Tetragonal BaPd2InGe from first principles

The starting structure is a calculated one from the Open Quantum Materials Database.

r2SCAN: meta-GGA DFT (our DFT code), gave the structure
HSE06: hybrid DFT (our DFT code), at the r2SCAN geometry
PBEsol: plane-wave DFT (our DFT code), relaxed for itself

Computing times, on virtual CPUs of a shared AMD EPYC server
Method | k-points | One run
r2SCAN (our DFT code) | 7×7×3 | 82 s on 1 CPU
r2SCAN (VASP) | 7×7×3 | not given
PBEsol (our DFT code) | 7×7×3 | 41 s on 1 CPU
r2SCAN+D3(BJ)-ATM (our DFT code) | 7×7×3 | 46 s on 1 CPU
HSE06 (our DFT code) | 7×7×3 | 2.2 min on 6 CPUs
HSEsol (our DFT code) | 7×7×3 | 2.5 min on 6 CPUs
PBEsol+DMFT (w2dynamics) | 8×8×4 | not given
One run is the wall time to compute the 10-atom cell from scratch, at fixed geometry with those k-points, plus any analysis of its bands, orbitals and charges, which differs between methods. DMFT's k-points and times are for primitive cells, which can have fewer atoms, and one run covers its bands and all the iterations of its loop.

HSE06 tends to make a metal's bands too wide and its moments too large, so a GGA is often nearer to measurement. The density of states is a broadened average over interpolated bands, and can be 20% or more from the value at the Fermi level itself.

Property | Method and value
Formation energy (eV/atom) | r2SCAN gives −0.705, PBEsol gives −0.673
Volume per atom (Å³) | r2SCAN gives 22.65, PBEsol gives 21.89
Bulk modulus (GPa) | PBEsol gives 81
Density of states at E_F (states/eV per atom) | r2SCAN gives 0.59, HSE06 gives 0.52, PBEsol gives 0.62

It has no band gap in r2SCAN. It has none in HSE06 or HSEsol either. r2SCAN-L in the program VASP has no result, as it failed a test of convergence. Dynamical mean-field theory (PBEsol+DMFT in w2dynamics; U = 5.1 eV and J = 0.7 eV on Pd d) describes the paramagnet at 600 K. Such results depend on U and J. The paramagnet is a Fermi liquid. It has a mass enhancement of 1.0 and no large unscreened d moment.

At 0 K, PBEsol finds no imaginary vibration at the zone centre.

The crystal is tetragonal (P4/nmm). Its primitive cell in JSON:
{"lattice_angstrom": [[4.5449, 0.0, 0.0], [0.0, 4.5449, 0.0], [0.0, 0.0, 10.9634]], "species": ["Ge", "Ge", "Pd", "Pd", "Pd", "Pd", "In", "In", "Ba", "Ba"], "fractional": [[0.5, 0.0, 0.8921], [0.0, 0.5, 0.1079], [0.0, 0.0, 0.0], [0.5, 0.5, 0.0], [0.5, 0.0, 0.652], [0.0, 0.5, 0.348], [0.0, 0.0, 0.5], [0.5, 0.5, 0.5], [0.5, 0.0, 0.2357], [0.0, 0.5, 0.7643]]}